Relaxed structures: Y2Ge2Te5

The Y and Ge atoms of Y2Ge2Te5 were arranged in different patterns on the sites that they share. All patterns used one cell of 18 atoms with 8 of these sites, and the atoms and the lattice relaxed.

Y2Ge2Te5 (P-3m1), P-3m1 order with 29% unlike pairs, relaxed in rVV10:
{"group": "P-3m1", "cell": {"a": 4.365, "c": 17.564}, "sites": [["Ge", "2d", "1/3", "2/3", 0.0979], ["Te", "1a", 0, 0, 0], ["Te", "2d", "1/3", "2/3", 0.4076], ["Te", "2d", "1/3", "2/3", 0.8014], ["Y", "2c", 0, 0, 0.3155]]}

Y2Ge2Te5 (P3m1), P3m1 order with 43% unlike pairs, relaxed in rVV10:
{"group": "P3m1", "cell": {"a": 4.318, "c": 18.167}, "sites": [["Ge", "1a", 0, 0, 0.6617], ["Ge", "1b", "1/3", "2/3", 0.1086], ["Te", "1a", 0, 0, 0.0101], ["Te", "1b", "1/3", "2/3", 0.4094], ["Te", "1b", "1/3", "2/3", 0.8057], ["Te", "1c", "2/3", "1/3", 0.204], ["Te", "1c", "2/3", "1/3", 0.5831], ["Y", "1a", 0, 0, 0.319], ["Y", "1c", "2/3", "1/3", 0.8985]]}

Y2Ge2Te5 (P-3m1), P-3m1 order with 43% unlike pairs, relaxed in rVV10:
{"group": "P-3m1", "cell": {"a": 4.322, "c": 36.086}, "sites": [["Ge", "2c", 0, 0, 0.4203], ["Ge", "2d", "1/3", "2/3", 0.8037], ["Te", "2c", 0, 0, 0.2453], ["Te", "2d", "1/3", "2/3", 0.1479], ["Te", "2d", "1/3", "2/3", 0.4597], ["Te", "2d", "1/3", "2/3", 0.6517], ["Te", "2d", "1/3", "2/3", 0.9551], ["Y", "2c", 0, 0, 0.0904], ["Y", "2d", "1/3", "2/3", 0.3015]]}
